Trigonal MgY4ScRh2 from first principles

MgY4ScRh2 was built from MgY4ScRu2 (R-3m; itself made from MgY2Ru by substitution) by replacing Ru by Rh.

VASP relaxed the cell in PBE, with PBE PAW potentials (Mg, Sc_sv, Y_sv, Rh_pv), a 450 eV cutoff, Gaussian smearing of 0.1 eV. A copy was also relaxed with the machine-learned potential PET-OMat-S.

Computing times, on virtual CPUs of a shared server
Method | k-points | One run
PBE (VASP) | 8×8×8 | 4.4 min on 2 CPUs
PET-OMat-S | n/a | under 1 s on 1 CPU
One run is the wall time to compute the 8-atom cell from scratch, at fixed geometry with those k-points, plus any analysis of its bands, orbitals and charges, which differs between methods.

A machine-learned potential finds that this structure, once disturbed, distorts and gains at least 154 meV per atom. The density of states is a broadened average over interpolated bands, and can be 20% or more from the value at the Fermi level itself.

The crystal is trigonal (R-3m). Its primitive cell in JSON:
{"lattice_angstrom": [[2.5148, 4.3558, 0.0], [-2.5148, 4.3558, 0.0], [0.0, -2.9039, 8.5377]], "species": ["Mg", "Sc", "Y", "Y", "Y", "Y", "Rh", "Rh"], "fractional": [[0.5, 0.5, 0.5], [0.0, 0.0, 0.0], [0.6228, 0.6228, 0.8683], [0.3772, 0.3772, 0.1317], [0.1233, 0.1233, 0.37], [0.8767, 0.8767, 0.63], [0.2605, 0.2605, 0.7816], [0.7395, 0.7395, 0.2184]]}

Property | Method and value
Formation energy (eV/atom) | PBE gives −0.294, PET-OMat-S gives −0.291
Volume per atom (Å³) | PBE gives 23.38, PET-OMat-S gives 23.27
Bulk modulus (GPa) | PET-OMat-S gives 62
Density of states at E_F (states/eV per atom) | PBE gives 0.91

It has no band gap in PBE, and the states at the Fermi level are mainly Y d and Sc d.

At 0 K, PET-OMat-S finds it unstable, with imaginary vibration at the zone centre (down to 37i cm⁻¹).